Relaxed structures: Mg6CdZnSe8

Biaxial strain was applied to Mg6CdZnSe8 in the (100) plane. Positive strain is tensile. Indices refer to the conventional cell of the ordered crystal (Cmmm). On the tetragonal axes of the simpler crystal in which Zn and Cd aren't told apart, (100) is of the type {100}. The atoms and the rest of the lattice relaxed, so that the only stress is the imposed one.

Mg6CdZnSe8 (Cmmm), -1% biaxial strain in the (100) plane, relaxed in LDA (VASP):
{"group": "Cmmm", "cell": {"a": 7.691, "b": 21.451, "c": 3.771}, "sites": [["Cd", "2b", 0, 0.5, 0], ["Mg", "4i", 0, 0.2484, 0], ["Mg", "8q", 0.2483, 0.125, 0.5], ["Se", "4f", 0.25, 0.25, 0.5], ["Se", "4h", 0.233, 0, 0.5], ["Se", "4i", 0, 0.1241, 0], ["Se", "4i", 0, 0.3737, 0], ["Zn", "2a", 0, 0, 0]]}

Mg6CdZnSe8 (Cmmm), -0.5% biaxial strain in the (100) plane, relaxed in LDA (VASP):
{"group": "Cmmm", "cell": {"a": 7.666, "b": 21.559, "c": 3.79}, "sites": [["Cd", "2b", 0, 0.5, 0], ["Mg", "4i", 0, 0.2484, 0], ["Mg", "8q", 0.2483, 0.125, 0.5], ["Se", "4f", 0.25, 0.25, 0.5], ["Se", "4h", 0.2331, 0, 0.5], ["Se", "4i", 0, 0.1241, 0], ["Se", "4i", 0, 0.3738, 0], ["Zn", "2a", 0, 0, 0]]}

Mg6CdZnSe8 (Cmmm), +0.5% biaxial strain in the (100) plane, relaxed in LDA (VASP):
{"group": "Cmmm", "cell": {"a": 7.618, "b": 21.776, "c": 3.828}, "sites": [["Cd", "2b", 0, 0.5, 0], ["Mg", "4i", 0, 0.2484, 0], ["Mg", "8q", 0.2483, 0.1249, 0.5], ["Se", "4f", 0.25, 0.25, 0.5], ["Se", "4h", 0.2332, 0, 0.5], ["Se", "4i", 0, 0.1242, 0], ["Se", "4i", 0, 0.374, 0], ["Zn", "2a", 0, 0, 0]]}

Mg6CdZnSe8 (Cmmm), +1% biaxial strain in the (100) plane, relaxed in LDA (VASP):
{"group": "Cmmm", "cell": {"a": 7.595, "b": 21.884, "c": 3.847}, "sites": [["Cd", "2b", 0, 0.5, 0], ["Mg", "4i", 0, 0.2484, 0], ["Mg", "8q", 0.2483, 0.1249, 0.5], ["Se", "4f", 0.25, 0.25, 0.5], ["Se", "4h", 0.2333, 0, 0.5], ["Se", "4i", 0, 0.1242, 0], ["Se", "4i", 0, 0.374, 0], ["Zn", "2a", 0, 0, 0]]}

Mg6CdZnSe8 (Cmmm), +1% biaxial strain in the (100) plane, other dimensions held, relaxed in LDA (VASP):
{"group": "Cmmm", "cell": {"a": 7.642, "b": 21.884, "c": 3.847}, "sites": [["Cd", "2b", 0, 0.5, 0], ["Mg", "4i", 0, 0.2485, 0], ["Mg", "8q", 0.2481, 0.1249, 0.5], ["Se", "4f", 0.25, 0.25, 0.5], ["Se", "4h", 0.2331, 0, 0.5], ["Se", "4i", 0, 0.1243, 0], ["Se", "4i", 0, 0.3741, 0], ["Zn", "2a", 0, 0, 0]]}
